Relaxed structures: Ti3V3C4

In Ti3V3C4, every V atom was replaced by Zr or Nb. Each began in the structure of Ti3V3C4, and the atoms and the lattice relaxed within its symmetry.

Ti3Nb3C4 (P3m1), held on the lattice of Ti3V3C4, relaxed in LDA:
{"group": "P3m1", "cell": {"a": 2.962, "c": 14.218}, "sites": [["C", "1a", 0, 0, 0.5865], ["C", "1a", 0, 0, 0.9103], ["C", "1c", "2/3", "1/3", 0.093], ["C", "1c", "2/3", "1/3", 0.4177], ["Nb", "1a", 0, 0, 0.3359], ["Nb", "1b", "1/3", "2/3", 0.0019], ["Nb", "1c", "2/3", "1/3", 0.8288], ["Ti", "1a", 0, 0, 0.1663], ["Ti", "1b", "1/3", "2/3", 0.5006], ["Ti", "1c", "2/3", "1/3", 0.659]]}
